Monoclinic ZnMnTe2 from first principles

ZnMnTe2 was modelled from CdMnTe2 (R3m) by replacing Cd by Zn.

Structure relaxed by PBEsol in the program GPAW. Also run on that structure: the hybrid HSE06 (VASP).

Computing times, on virtual CPUs of a shared server
Method | k-points | One run
PBEsol (GPAW) | 5×3×3 | 5 min on 2 CPUs
HSE06 (VASP) | 3×2×2 | not given
One run is the wall time to compute the 8-atom cell from scratch, at fixed geometry with those k-points, plus any analysis of its bands, orbitals and charges, which differs between methods.

Spin-orbit coupling is left out of the properties listed below, though the crystal holds Te. The formation energy's elemental references include antiferromagnetic fcc Mn. Bulk ZnMnTe2 was computed with one antiparallel order, which can lower its symmetry. At its relaxed geometry under PBEsol, the parallel order ends about 175 meV per magnetic atom higher, and no other order was tried.

The crystal is monoclinic (Cm). Its 8-atom cell in JSON:
{"lattice_angstrom": [[-4.33, 0.0, 0.0], [0.0, -7.5411, -0.0531], [0.0, -2.4224, 6.9434]], "species": ["Mn", "Mn", "Zn", "Zn", "Te", "Te", "Te", "Te"], "fractional": [[0.5, 0.4972, 0.0017], [0.0, 0.4972, 0.5017], [0.0, 0.9995, 0.0003], [0.5, 0.9995, 0.5003], [0.0, 0.6305, 0.1242], [0.5, 0.1229, 0.1237], [0.5, 0.6305, 0.6242], [0.0, 0.1229, 0.6237]]}

Property | Method and value
Band gap (eV) | PBEsol gives 0.78, HSE06 gives 2.36
Formation energy (eV/atom) | PBEsol gives −0.152
Volume per atom (Å³) | PBEsol gives 28.41

In PBEsol the valence edge is mainly Mn d and Te p; the conduction edge is mainly Mn d. PBE+U in the program VASP disagrees on the volume per atom, giving 31.47 Å³.

The measured optical gap is 2 eV (Daniel et al., 2018; on samples of about this composition whose sites are disordered; an optical onset is not the band gap), while HSE06 gives 2.36 eV.

At 0 K, the machine-learned potential PET-OMat-S+D3(BJ) finds no imaginary vibration in a supercell of 16 atoms.